Relaxed structures: KZnB3O6

One point defect at a time was put into KZnB3O6: O vacancy (site 4 of 6); O vacancy (site 6 of 6); Zn interstitial. The perfect cell has 44 atoms. Its lattice was held, and the atoms relaxed.

KZnB3O6 (P-1), relaxed in r2SCAN:
{"group": "P-1", "cell": {"a": 6.78, "b": 6.91, "c": 7.051, "alpha": 63.31, "beta": 72.09, "gamma": 69.01}, "sites": [["B", "2i", 0.2022, 0.317, 0.8343], ["B", "2i", 0.2551, 0.6806, 0.5668], ["B", "2i", 0.4049, 0.5049, 0.9053], ["K", "2i", 0.2411, 0.2062, 0.4206], ["O", "2i", 0.1271, 0.1399, 0.8833], ["O", "2i", 0.1739, 0.4941, 0.636], ["O", "2i", 0.2188, 0.8514, 0.3807], ["O", "2i", 0.304, 0.3273, 0.9673], ["O", "2i", 0.3594, 0.5843, 0.0833], ["O", "2i", 0.3639, 0.6848, 0.7002], ["Zn", "2i", 0.1723, 0.8523, 0.129]]}

A neutral O vacancy (site 4 of 6) in KZnB3O6 (P-1), 44-atom cell, relaxed in HSE06:
43
Lattice="0.3564 3.8613 -6.251 4.406 -6.5269 -0.0881 -8.9646 -2.4948 -6.1353" pbc="T T T"
B -5.708 -1.758 -11.827
Zn -7.533 0.649 -11.61
O -5.342 -2.278 -10.521
O -6.662 1.3 -10.047
B -4.213 -1.913 -9.819
B -6.455 0.709 -8.876
K -5.143 -4.923 -8.807
K -2.674 1.432 -8.826
O -3.861 -2.498 -8.674
O -7.355 -0.258 -8.396
O -0.986 -5.469 -8.163
B -7.164 -0.888 -7.168
B -0.046 -0.735 -7.156
Zn -3.015 -1.836 -7.084
B 1.547 0.269 -6.887
O -8.018 -1.884 -6.837
B -5.135 0.465 -6.784
O -0.919 -1.657 -6.657
O -3.741 -0.084 -6.681
O -6.135 -0.495 -6.374
O 1.931 -4.657 -6.081
O -5.07 -4.643 -6.062
O -0.456 -5.058 -5.801
O -3.053 -3.309 -5.777
B 0.93 -5.619 -5.69
O 1.84 1.247 -5.748
O 3.809 -3.29 -5.596
Zn -1.008 -3.224 -5.453
B -3.965 -4.231 -5.363
B 2.951 -4.278 -5.27
O -3.228 0.298 -4.314
O -3.727 -4.795 -4.112
O 3.131 -4.91 -4.045
O -0.172 -2.587 -3.872
K -1.518 -6.622 -3.684
B 2.25 -5.91 -3.604
K 0.908 -0.181 -3.577
B 0.074 -3.177 -2.708
O -1.906 -0.032 -2.383
O -0.8 -4.137 -2.175
O 1.144 -2.854 -1.91
Zn 3.304 -5.917 -0.871
O 2.574 -4.181 -0.442

A neutral O vacancy (site 4 of 6) in KZnB3O6 (P-1), 44-atom cell, relaxed in PBEsol:
43
Lattice="0.3206 3.8711 -6.2168 4.3477 -6.4688 -0.0198 -8.9849 -2.5008 -6.1537" pbc="T T T"
B -5.788 -1.725 -11.772
Zn -7.595 0.674 -11.583
O -5.423 -2.265 -10.469
O -6.692 1.331 -10.054
B -4.288 -1.901 -9.761
B -6.491 0.725 -8.879
K -5.219 -4.902 -8.751
K -2.734 1.443 -8.792
O -3.936 -2.509 -8.617
O -7.396 -0.253 -8.409
O -1.078 -5.391 -8.09
B -7.196 -0.894 -7.18
Zn -3.052 -1.827 -7.068
B -0.114 -0.699 -7.109
O -8.047 -1.908 -6.861
B -0.821 -6.001 -6.803
B 1.473 0.312 -6.826
O -3.763 -0.076 -6.687
O -0.988 -1.639 -6.623
O -6.164 -0.505 -6.375
O -5.12 -4.606 -6.034
O 1.849 -4.589 -5.996
O -0.546 -5.006 -5.711
O -3.099 -3.26 -5.727
O 1.766 1.28 -5.669
B 0.853 -5.563 -5.609
O 3.718 -3.198 -5.479
Zn -1.078 -3.174 -5.393
B -4.011 -4.199 -5.325
B 2.867 -4.209 -5.17
O -3.247 0.277 -4.305
O -3.762 -4.78 -4.076
O 3.054 -4.852 -3.942
O -0.207 -2.519 -3.849
K -1.573 -6.578 -3.641
B 2.173 -5.867 -3.518
K 0.87 -0.145 -3.536
B 0.034 -3.123 -2.683
O -1.927 -0.068 -2.365
O -0.842 -4.099 -2.161
O 1.105 -2.797 -1.874
Zn 3.25 -5.887 -0.815
O 2.548 -4.141 -0.425

A neutral O vacancy (site 4 of 6) in KZnB3O6 (P-1), 44-atom cell, relaxed in r2SCAN:
43
Lattice="0.3074 3.8823 -6.2068 4.2881 -6.4621 0.0023 -8.9636 -2.5457 -6.1852" pbc="T T T"
B -5.812 -1.756 -11.788
Zn -7.585 0.645 -11.599
O -5.435 -2.312 -10.496
O -6.687 1.3 -10.059
B -4.319 -1.932 -9.771
B -6.485 0.708 -8.885
K -5.256 -4.931 -8.779
K -2.756 1.439 -8.83
O -3.974 -2.525 -8.624
O -7.368 -0.288 -8.422
O -1.154 -5.379 -8.059
B -7.173 -0.928 -7.196
Zn -3.09 -1.851 -7.066
B -0.145 -0.704 -7.1
O -8.013 -1.946 -6.884
B -0.878 -6.004 -6.783
B 1.428 0.334 -6.803
O -3.759 -0.081 -6.713
O -1.008 -1.655 -6.629
O -6.153 -0.525 -6.387
O -5.14 -4.632 -6.043
O 1.792 -4.594 -5.981
O -0.598 -5.026 -5.686
O -3.138 -3.274 -5.719
B -3.484 0.884 -5.608
O 1.723 1.288 -5.639
Zn -1.1 -3.183 -5.397
O 3.636 -3.183 -5.449
B -4.039 -4.221 -5.329
B 2.796 -4.2 -5.149
O -3.219 0.239 -4.336
O -3.795 -4.809 -4.086
O 2.976 -4.842 -3.925
O -0.233 -2.533 -3.844
K -1.594 -6.599 -3.604
B 2.118 -5.876 -3.509
K 0.864 -0.16 -3.504
B 0.007 -3.124 -2.677
O -1.922 -0.069 -2.377
O -0.845 -4.121 -2.168
O 1.052 -2.771 -1.851
Zn 3.195 -5.886 -0.798
O 2.525 -4.121 -0.434

A neutral O vacancy (site 4 of 6) in KZnB3O6 (P-1), 44-atom cell, relaxed in r2SCAN+D4:
43
Lattice="0.2829 3.8944 -6.1727 4.1501 -6.4339 0.0422 -8.8579 -2.6151 -6.2188" pbc="T T T"
B -5.805 -1.805 -11.774
Zn -7.506 0.594 -11.597
O -5.417 -2.39 -10.502
O -3.532 -0.935 -10.235
O -6.601 1.254 -10.069
B -4.337 -1.975 -9.746
B -6.415 0.67 -8.889
K -5.272 -4.969 -8.767
K -2.773 1.44 -8.83
O -4.004 -2.571 -8.597
O -7.266 -0.364 -8.455
O -1.271 -5.339 -7.99
B -7.085 -0.994 -7.221
Zn -3.115 -1.884 -7.052
B -0.195 -0.707 -7.088
O -7.901 -2.036 -6.93
B 1.335 0.366 -6.756
B -0.979 -5.99 -6.732
O -3.721 -0.093 -6.735
O -1.037 -1.686 -6.639
O -6.103 -0.554 -6.386
O -5.132 -4.663 -6.039
O 1.692 -4.591 -5.933
O -3.173 -3.263 -5.67
O -0.69 -5.036 -5.623
B -3.437 0.845 -5.614
O 1.619 1.292 -5.571
Zn -1.132 -3.178 -5.378
B -4.053 -4.236 -5.304
O 3.468 -3.12 -5.346
B 2.655 -4.164 -5.071
O -3.161 0.173 -4.361
O 2.818 -4.801 -3.841
O -0.261 -2.515 -3.839
K -1.628 -6.634 -3.57
B 1.994 -5.872 -3.459
K 0.831 -0.167 -3.457
B -0.035 -3.107 -2.671
O -1.922 -0.093 -2.364
O -0.858 -4.143 -2.197
O 0.967 -2.715 -1.813
Zn 3.064 -5.88 -0.754
O 2.465 -4.085 -0.447

A neutral O vacancy (site 6 of 6) in KZnB3O6 (P-1), 44-atom cell, relaxed in HSE06:
43
Lattice="0.3564 3.8613 -6.251 4.406 -6.5269 -0.0881 -8.9646 -2.4948 -6.1353" pbc="T T T"
O -6.976 -1.036 -12.195
Zn -7.54 0.736 -11.636
O -5.407 -2.231 -10.669
O -3.419 -0.983 -10.25
O -2.271 -5.18 -10.141
B -4.358 -1.926 -9.814
K -5.162 -4.975 -8.89
B -6.459 0.751 -8.882
K -2.667 1.415 -8.774
O -4.176 -2.51 -8.625
O -0.445 -0.401 -8.369
O -7.341 -0.244 -8.435
O -1.014 -5.407 -8.148
B -7.19 -0.836 -7.185
B -0.298 -1.012 -7.126
Zn -3.223 -1.97 -7.016
B -0.761 -6.015 -6.857
O -8.045 -1.83 -6.863
O -1.173 -1.957 -6.736
O -3.798 -0.104 -6.687
O -1.796 -6.936 -6.445
O 0.764 -0.614 -6.375
O -4.902 -4.579 -6.085
O -2.458 1.826 -6.041
O -0.437 -5.036 -5.771
B -5.972 -5.499 -5.747
O 3.784 -3.262 -5.639
B -3.476 0.883 -5.618
O -3.025 -3.221 -5.493
B 2.949 -4.277 -5.317
B -3.908 -4.208 -5.226
Zn -0.907 -3.209 -5.216
O -3.2 0.27 -4.341
O 3.141 -4.903 -4.088
K -1.515 -6.617 -3.658
K 0.941 -0.142 -3.686
O 0.21 -2.77 -3.605
B -2.132 0.612 -3.551
B 0.269 -3.365 -2.401
O -1.869 -0.033 -2.418
Zn 3.288 -5.854 -0.903
B 1.284 -3.5 -0.798
O 2.722 -3.997 -0.708

A neutral O vacancy (site 6 of 6) in KZnB3O6 (P-1), 44-atom cell, relaxed in PBEsol:
43
Lattice="0.3206 3.8711 -6.2168 4.3477 -6.4688 -0.0198 -8.9849 -2.5008 -6.1537" pbc="T T T"
O -7.067 -1.012 -12.134
Zn -7.605 0.765 -11.604
O -5.484 -2.214 -10.612
O -3.491 -0.949 -10.174
O -2.369 -5.08 -10.073
B -4.432 -1.906 -9.75
B -6.498 0.769 -8.885
K -5.237 -4.94 -8.84
K -2.721 1.423 -8.733
O -4.251 -2.507 -8.56
O -7.381 -0.241 -8.453
O -0.517 -0.357 -8.326
O -1.107 -5.331 -8.076
B -7.22 -0.848 -7.203
B -0.36 -0.985 -7.084
Zn -3.272 -1.963 -6.985
O -8.069 -1.863 -6.896
B -0.856 -5.955 -6.788
O -1.234 -1.948 -6.706
O -3.821 -0.096 -6.69
O -1.886 -6.891 -6.381
O 0.707 -0.594 -6.324
O -4.949 -4.542 -6.055
O -2.489 1.843 -6.022
B -6.013 -5.477 -5.721
O -0.533 -4.984 -5.684
B -3.501 0.884 -5.604
O 3.691 -3.17 -5.526
O -3.076 -3.168 -5.441
B -3.954 -4.173 -5.186
B 2.858 -4.203 -5.217
Zn -0.967 -3.151 -5.158
O -3.226 0.255 -4.329
O 3.06 -4.84 -3.986
K 0.894 -0.107 -3.66
K -1.58 -6.559 -3.614
O 0.18 -2.713 -3.585
B -2.156 0.602 -3.531
B 0.237 -3.325 -2.381
O -1.89 -0.067 -2.402
Zn 3.233 -5.82 -0.848
B 1.255 -3.472 -0.774
O 2.705 -3.962 -0.684

A neutral O vacancy (site 6 of 6) in KZnB3O6 (P-1), 44-atom cell, relaxed in r2SCAN:
43
Lattice="0.3074 3.8823 -6.2068 4.2881 -6.4621 0.0023 -8.9636 -2.5457 -6.1852" pbc="T T T"
O -7.089 -1.057 -12.129
Zn -7.596 0.735 -11.617
O -5.484 -2.261 -10.635
O -3.535 -0.954 -10.178
O -2.428 -5.106 -10.056
B -4.453 -1.931 -9.762
K -5.298 -4.95 -8.876
B -6.496 0.75 -8.888
K -2.745 1.427 -8.757
O -4.269 -2.522 -8.573
O -7.359 -0.275 -8.464
O -0.542 -0.353 -8.31
O -1.185 -5.326 -8.046
B -7.202 -0.884 -7.218
B -0.385 -0.991 -7.078
Zn -3.299 -1.979 -6.987
O -8.036 -1.908 -6.923
B -0.919 -5.961 -6.767
O -1.249 -1.96 -6.712
O -3.822 -0.104 -6.708
O -1.941 -6.908 -6.369
O 0.678 -0.599 -6.317
O -4.965 -4.572 -6.068
O -2.495 1.833 -6.026
B -6.016 -5.522 -5.745
O -0.592 -5.002 -5.659
B -3.499 0.864 -5.617
O 3.61 -3.165 -5.501
O -3.111 -3.182 -5.444
B -3.979 -4.191 -5.197
B 2.786 -4.198 -5.199
Zn -0.987 -3.156 -5.159
O -3.208 0.226 -4.352
O 2.984 -4.837 -3.973
K -1.614 -6.588 -3.575
O 0.157 -2.718 -3.577
K 0.88 -0.098 -3.638
B -2.155 0.588 -3.544
B 0.216 -3.322 -2.374
O -1.887 -0.067 -2.413
Zn 3.177 -5.822 -0.828
B 1.233 -3.472 -0.762
O 2.685 -3.953 -0.679

A neutral O vacancy (site 6 of 6) in KZnB3O6 (P-1), 44-atom cell, relaxed in r2SCAN+D4:
43
Lattice="0.2829 3.8944 -6.1727 4.1501 -6.4339 0.0422 -8.8579 -2.6151 -6.2188" pbc="T T T"
O -7.083 -1.122 -12.094
Zn -7.52 0.692 -11.614
O -5.456 -2.329 -10.633
O -3.575 -0.948 -10.122
O -2.492 -5.113 -10.022
B -4.459 -1.963 -9.735
K -5.334 -4.961 -8.878
B -6.432 0.713 -8.894
K -2.754 1.433 -8.736
O -4.279 -2.56 -8.55
O -7.261 -0.349 -8.501
O -1.3 -5.296 -7.982
B -7.115 -0.958 -7.254
B -0.425 -1.014 -7.061
O -7.92 -2.011 -6.985
Zn -3.317 -2.005 -6.971
B -1.024 -5.955 -6.719
O -1.267 -2.009 -6.717
O -3.785 -0.118 -6.722
O -2.032 -6.921 -6.337
O 0.62 -0.607 -6.285
O -4.948 -4.6 -6.066
O -2.477 1.822 -6.013
B -5.976 -5.58 -5.761
O -0.7 -5.018 -5.596
B -3.465 0.831 -5.619
O -3.147 -3.162 -5.4
O 3.442 -3.105 -5.409
B -3.99 -4.196 -5.175
B 2.64 -4.16 -5.126
Zn -1.026 -3.153 -5.131
O -3.161 0.172 -4.37
O 2.833 -4.8 -3.901
O 0.112 -2.7 -3.556
K 0.838 -0.097 -3.612
K -1.663 -6.621 -3.539
B -2.144 0.57 -3.535
B 0.173 -3.315 -2.358
O -1.889 -0.081 -2.401
O -0.87 -4.257 -2.111
Zn 3.047 -5.808 -0.786
O 2.634 -3.922 -0.675
B 1.178 -3.463 -0.747

A neutral Zn interstitial in KZnB3O6 (P-1), 44-atom cell, relaxed in HSE06:
45
Lattice="0.3564 3.8613 -6.251 4.406 -6.5269 -0.0881 -8.9646 -2.4948 -6.1353" pbc="T T T"
O -6.909 -1.139 -11.86
B -5.559 -1.799 -11.832
Zn -7.39 0.801 -11.749
O -5.264 -2.409 -10.548
O -2.278 -5.156 -10.153
O -3.327 -1.049 -10.209
B -4.18 -2.073 -9.783
K -5.152 -5.194 -9.128
B -2.077 -5.728 -8.976
K -2.722 1.422 -8.874
O -3.892 -2.717 -8.64
O -3.001 -6.661 -8.472
O -0.999 -5.388 -8.188
B -2.927 -7.122 -7.159
Zn -5.763 -2.886 -7.219
B -0.349 -0.909 -7.23
Zn -3.168 -1.94 -7.013
B -0.793 -5.932 -6.869
O -1.192 -1.914 -6.901
B 1.684 0.404 -6.807
O -3.849 -7.99 -6.709
O -3.882 -0.16 -6.693
O -1.925 -6.654 -6.359
O 0.622 -0.487 -6.389
O -2.332 1.628 -6.154
O -4.83 -4.788 -6.025
O -0.328 -4.945 -5.869
O 3.887 -3.447 -5.739
B -3.445 0.837 -5.685
O -3.036 -3.292 -5.537
Zn -0.993 -3.192 -5.409
B -1.355 2.076 -5.326
B -3.842 -4.325 -5.207
O -3.232 0.25 -4.38
O 3.162 -5.014 -4.141
O -0.18 -2.563 -3.821
K -1.459 -6.643 -3.631
K 0.94 -0.129 -3.626
B -2.173 0.575 -3.571
B 0.032 -3.183 -2.662
O -1.999 -0.005 -2.389
O -0.85 -4.19 -2.233
O 1.074 -2.838 -1.841
Zn 3.227 -5.929 -0.878
O 2.654 -4.115 -0.502

A neutral Zn interstitial in KZnB3O6 (P-1), 44-atom cell, relaxed in PBEsol:
45
Lattice="0.3206 3.8711 -6.2168 4.3477 -6.4688 -0.0198 -8.9849 -2.5008 -6.1537" pbc="T T T"
B -5.639 -1.782 -11.786
O -6.995 -1.113 -11.797
Zn -7.432 0.824 -11.73
O -5.343 -2.415 -10.507
O -2.352 -5.045 -10.097
O -3.407 -1.033 -10.139
B -4.256 -2.08 -9.735
K -5.245 -5.169 -9.035
B -2.159 -5.637 -8.92
K -2.786 1.423 -8.834
O -3.958 -2.749 -8.598
O -7.419 -0.139 -8.426
O -1.097 -5.278 -8.106
B -0.435 -0.862 -7.18
B -3.004 -7.081 -7.13
Zn -5.764 -2.843 -7.114
Zn -3.258 -1.941 -6.978
O -1.278 -1.882 -6.865
B -0.891 -5.854 -6.796
O -3.928 -7.977 -6.708
O -3.909 -0.138 -6.709
B 1.603 0.45 -6.743
O -2.025 -6.596 -6.298
O 0.539 -0.445 -6.327
O -2.358 1.651 -6.132
O -4.87 -4.777 -6.011
O -0.424 -4.888 -5.768
B -3.466 0.84 -5.672
O 3.81 -3.365 -5.621
O -3.089 -3.254 -5.487
Zn -1.057 -3.119 -5.357
B -1.374 2.084 -5.291
B -3.886 -4.309 -5.174
O -3.25 0.223 -4.377
O -1.256 1.501 -4.018
O -0.217 -2.485 -3.796
K -1.513 -6.573 -3.584
K 0.925 -0.099 -3.556
B -2.191 0.549 -3.556
B -0.014 -3.123 -2.636
O -2.033 -0.049 -2.371
O -0.899 -4.141 -2.221
O 1.03 -2.774 -1.804
Zn 3.167 -5.912 -0.824
O 2.619 -4.087 -0.49

A neutral Zn interstitial in KZnB3O6 (P-1), 44-atom cell, relaxed in r2SCAN:
45
Lattice="0.3074 3.8823 -6.2068 4.2881 -6.4621 0.0023 -8.9636 -2.5457 -6.1852" pbc="T T T"
B -5.673 -1.819 -11.788
O -7.021 -1.148 -11.775
Zn -7.368 0.824 -11.795
O -5.366 -2.459 -10.513
O -2.434 -5.054 -10.079
O -3.448 -1.072 -10.134
B -4.3 -2.109 -9.729
K -5.297 -5.208 -9.109
B -2.227 -5.634 -8.906
K -2.804 1.428 -8.868
O -4.034 -2.749 -8.567
O -3.125 -6.608 -8.422
O -1.167 -5.269 -8.091
Zn -5.74 -2.919 -7.165
B -0.455 -0.87 -7.161
B -3.075 -7.057 -7.101
Zn -3.243 -1.961 -6.965
O -1.277 -1.908 -6.861
B -0.948 -5.854 -6.788
O -3.997 -7.931 -6.666
O -3.911 -0.165 -6.746
B 1.546 0.479 -6.695
O -2.08 -6.584 -6.286
O 0.483 -0.423 -6.291
O -2.332 1.6 -6.173
O -4.882 -4.824 -6.015
O -0.45 -4.906 -5.762
B -3.443 0.799 -5.713
O 3.742 -3.373 -5.63
O -3.11 -3.304 -5.49
Zn -1.067 -3.139 -5.344
B -1.37 2.067 -5.327
B -3.904 -4.358 -5.178
O -3.213 0.166 -4.428
O -1.277 1.504 -4.045
O -0.244 -2.5 -3.773
K -1.521 -6.606 -3.572
B -2.188 0.536 -3.585
K 0.89 -0.087 -3.505
B -0.038 -3.125 -2.612
O -2.035 -0.031 -2.39
O -0.892 -4.174 -2.215
O 0.972 -2.747 -1.76
Zn 3.107 -5.902 -0.805
O 2.567 -4.072 -0.476

A neutral Zn interstitial in KZnB3O6 (P-1), 44-atom cell, relaxed in r2SCAN+D4:
45
Lattice="0.2829 3.8944 -6.1727 4.1501 -6.4339 0.0422 -8.8579 -2.6151 -6.2188" pbc="T T T"
B -5.667 -1.855 -11.765
Zn -7.312 0.795 -11.781
O -7.014 -1.181 -11.724
O -5.351 -2.517 -10.504
O -3.473 -1.084 -10.091
O -2.487 -5.051 -10.045
B -4.297 -2.152 -9.712
K -5.345 -5.248 -9.088
B -2.298 -5.629 -8.869
K -2.813 1.417 -8.861
O -4.012 -2.806 -8.563
O -7.324 -0.2 -8.457
O -1.274 -5.233 -8.025
Zn -5.679 -2.976 -7.165
B -3.141 -7.091 -7.097
B -0.491 -0.875 -7.139
Zn -3.238 -2.002 -6.96
O -1.273 -1.95 -6.869
O -3.865 -0.192 -6.783
O -4.054 -7.986 -6.692
B -1.046 -5.86 -6.745
B 1.439 0.54 -6.621
O -2.167 -6.613 -6.26
O 0.386 -0.379 -6.231
O -2.302 1.57 -6.17
O -4.853 -4.873 -6.021
O -0.546 -4.946 -5.691
B -3.397 0.739 -5.728
O -3.121 -3.317 -5.469
O 3.549 -3.303 -5.524
Zn -1.078 -3.144 -5.328
B -1.392 2.077 -5.29
B -3.896 -4.386 -5.171
O -3.146 0.064 -4.469
O 2.827 -4.912 -3.96
O -0.256 -2.491 -3.765
B -2.192 0.503 -3.579
K -1.546 -6.637 -3.547
K 0.839 -0.075 -3.441
B -0.07 -3.107 -2.596
O 2.081 -6.483 -2.332
O -0.88 -4.2 -2.234
O 0.877 -2.672 -1.703
Zn 2.938 -5.882 -0.758
O 2.48 -4.025 -0.468
